Relaxed structures: Ga5AlSb3As3

In Ga5AlSb3As3, every Ga atom was replaced by B or In. Each began in the structure of Ga5AlSb3As3, and the atoms and the lattice relaxed within its symmetry.

Ga5AlSb3As3 (P3m1), relaxed in PBEsol (VASP):
{"group": "P3m1", "cell": {"a": 4.178, "c": 20.465}, "sites": [["Al", "1a", 0, 0, 0.5054], ["As", "1a", 0, 0, 0.1151], ["As", "1b", "1/3", "2/3", 0.8023], ["As", "1c", "2/3", "1/3", 0.9589], ["Ga", "1a", 0, 0, 0.9948], ["Ga", "1b", "1/3", "2/3", 0.1513], ["Ga", "1b", "1/3", "2/3", 0.6829], ["Ga", "1c", "2/3", "1/3", 0.3278], ["Ga", "1c", "2/3", "1/3", 0.8387], ["Sb", "1a", 0, 0, 0.6353], ["Sb", "1b", "1/3", "2/3", 0.281], ["Sb", "1c", "2/3", "1/3", 0.4565]]}

Ga5AlSb3As3 (P3m1), relaxed in LDA (GPAW):
{"group": "P3m1", "cell": {"a": 4.142, "c": 20.28}, "sites": [["Al", "1a", 0, 0, 0.5051], ["As", "1a", 0, 0, 0.1157], ["As", "1b", "1/3", "2/3", 0.8019], ["As", "1c", "2/3", "1/3", 0.959], ["Ga", "1a", 0, 0, 0.995], ["Ga", "1b", "1/3", "2/3", 0.152], ["Ga", "1b", "1/3", "2/3", 0.682], ["Ga", "1c", "2/3", "1/3", 0.3281], ["Ga", "1c", "2/3", "1/3", 0.8385], ["Sb", "1a", 0, 0, 0.6347], ["Sb", "1b", "1/3", "2/3", 0.2814], ["Sb", "1c", "2/3", "1/3", 0.4566]]}

Ga5AlSb3As3 (P3m1), relaxed in revPBE0 (VASP):
{"group": "P3m1", "cell": {"a": 4.196, "c": 20.593}, "sites": [["Al", "1a", 0, 0, 0.5046], ["As", "1a", 0, 0, 0.1158], ["As", "1b", "1/3", "2/3", 0.8006], ["As", "1c", "2/3", "1/3", 0.9584], ["Ga", "1a", 0, 0, 0.9955], ["Ga", "1b", "1/3", "2/3", 0.1537], ["Ga", "1b", "1/3", "2/3", 0.6805], ["Ga", "1c", "2/3", "1/3", 0.3286], ["Ga", "1c", "2/3", "1/3", 0.8381], ["Sb", "1a", 0, 0, 0.6343], ["Sb", "1b", "1/3", "2/3", 0.2827], ["Sb", "1c", "2/3", "1/3", 0.4573]]}

In5AlSb3As3 (P3m1), relaxed in PBEsol (VASP) (doubtful):
{"group": "P3m1", "cell": {"a": 4.418, "c": 21.656}, "sites": [["Al", "1a", 0, 0, 0.5041], ["As", "1a", 0, 0, 0.1172], ["As", "1b", "1/3", "2/3", 0.7976], ["As", "1c", "2/3", "1/3", 0.9573], ["In", "1a", 0, 0, 0.9951], ["In", "1b", "1/3", "2/3", 0.1551], ["In", "1b", "1/3", "2/3", 0.6764], ["In", "1c", "2/3", "1/3", 0.3347], ["In", "1c", "2/3", "1/3", 0.8353], ["Sb", "1a", 0, 0, 0.6269], ["Sb", "1b", "1/3", "2/3", 0.2854], ["Sb", "1c", "2/3", "1/3", 0.4648]]}

In5AlSb3As3 (P3m1), relaxed in LDA (GPAW):
{"group": "P3m1", "cell": {"a": 4.363, "c": 21.383}, "sites": [["Al", "1a", 0, 0, 0.5039], ["As", "1a", 0, 0, 0.1175], ["As", "1b", "1/3", "2/3", 0.7976], ["As", "1c", "2/3", "1/3", 0.9574], ["In", "1a", 0, 0, 0.9953], ["In", "1b", "1/3", "2/3", 0.1553], ["In", "1b", "1/3", "2/3", 0.6762], ["In", "1c", "2/3", "1/3", 0.3346], ["In", "1c", "2/3", "1/3", 0.8353], ["Sb", "1a", 0, 0, 0.6269], ["Sb", "1b", "1/3", "2/3", 0.2855], ["Sb", "1c", "2/3", "1/3", 0.4645]]}

In5AlSb3As3 (P3m1), relaxed in r2SCAN (VASP):
{"group": "P3m1", "cell": {"a": 4.435, "c": 21.749}, "sites": [["Al", "1a", 0, 0, 0.5043], ["As", "1a", 0, 0, 0.1171], ["As", "1b", "1/3", "2/3", 0.7975], ["As", "1c", "2/3", "1/3", 0.9572], ["In", "1a", 0, 0, 0.9951], ["In", "1b", "1/3", "2/3", 0.155], ["In", "1b", "1/3", "2/3", 0.6764], ["In", "1c", "2/3", "1/3", 0.3348], ["In", "1c", "2/3", "1/3", 0.8353], ["Sb", "1a", 0, 0, 0.6268], ["Sb", "1b", "1/3", "2/3", 0.2855], ["Sb", "1c", "2/3", "1/3", 0.4651]]}

In5AlSb3As3 (P3m1), relaxed in revPBE0 (VASP):
{"group": "P3m1", "cell": {"a": 4.441, "c": 21.771}, "sites": [["Al", "1a", 0, 0, 0.5039], ["As", "1a", 0, 0, 0.1178], ["As", "1b", "1/3", "2/3", 0.7966], ["As", "1c", "2/3", "1/3", 0.9573], ["In", "1a", 0, 0, 0.9957], ["In", "1b", "1/3", "2/3", 0.1565], ["In", "1b", "1/3", "2/3", 0.6747], ["In", "1c", "2/3", "1/3", 0.3346], ["In", "1c", "2/3", "1/3", 0.835], ["Sb", "1a", 0, 0, 0.6266], ["Sb", "1b", "1/3", "2/3", 0.2864], ["Sb", "1c", "2/3", "1/3", 0.4649]]}

In5AlSb3As3 (P3m1), held on the lattice of Ga5AlSb3As3, relaxed in PBEsol (VASP):
{"group": "P3m1", "cell": {"a": 4.178, "c": 20.465}, "sites": [["Al", "1a", 0, 0, 0.5031], ["As", "1a", 0, 0, 0.1174], ["As", "1b", "1/3", "2/3", 0.7995], ["As", "1c", "2/3", "1/3", 0.9582], ["In", "1a", 0, 0, 0.9947], ["In", "1b", "1/3", "2/3", 0.1538], ["In", "1b", "1/3", "2/3", 0.6777], ["In", "1c", "2/3", "1/3", 0.3354], ["In", "1c", "2/3", "1/3", 0.8355], ["Sb", "1a", 0, 0, 0.626], ["Sb", "1b", "1/3", "2/3", 0.2838], ["Sb", "1c", "2/3", "1/3", 0.4651]]}
